Relaxed structures: GaAs

In GaAs, a fraction x of the As atoms was replaced by P. Every composition used one cell of 8 atoms with 4 of these sites, and the atoms and the lattice relaxed.

GaAs (F-43m), relaxed in PBEsol+D3 (GPAW):
{"group": "F-43m", "cell": {"a": 5.657}, "sites": [["As", "4d", 0.25, 0.25, 0.75], ["Ga", "4a", 0, 0, 0]]}

Ga4As3P (P-43m), relaxed in PBE (VASP):
{"group": "P-43m", "cell": {"a": 5.685}, "sites": [["As", "3d", 0, 0, 0.5], ["Ga", "4e", 0.2548, 0.2548, 0.7452], ["P", "1b", 0.5, 0.5, 0.5]]}

Ga2AsP (P-4m2), relaxed in PBEsol+D3 (GPAW):
{"group": "P-4m2", "cell": {"a": 3.927, "c": 5.557}, "sites": [["As", "1a", 0, 0, 0], ["Ga", "2g", 0, 0.5, 0.2584], ["P", "1c", 0.5, 0.5, 0.5]]}

Ga2AsP (P-4m2), relaxed in r2SCAN (GPAW):
{"group": "P-4m2", "cell": {"a": 3.943, "c": 5.58}, "sites": [["As", "1a", 0, 0, 0], ["Ga", "2g", 0, 0.5, 0.2579], ["P", "1c", 0.5, 0.5, 0.5]]}

Ga4AsP3 (P-43m), relaxed in PBE (VASP):
{"group": "P-43m", "cell": {"a": 5.563}, "sites": [["As", "1b", 0.5, 0.5, 0.5], ["Ga", "4e", 0.2455, 0.2455, 0.7545], ["P", "3d", 0, 0, 0.5]]}

Ga4AsP3 (P-43m), relaxed in LDA (CP2K):
{"group": "P-43m", "cell": {"a": 5.456}, "sites": [["As", "1b", 0.5, 0.5, 0.5], ["Ga", "4e", 0.2456, 0.2456, 0.7544], ["P", "3d", 0, 0, 0.5]]}

GaP (F-43m), relaxed in PBEsol+D3 (GPAW):
{"group": "F-43m", "cell": {"a": 5.456}, "sites": [["Ga", "4a", 0, 0, 0], ["P", "4d", 0.25, 0.25, 0.75]]}
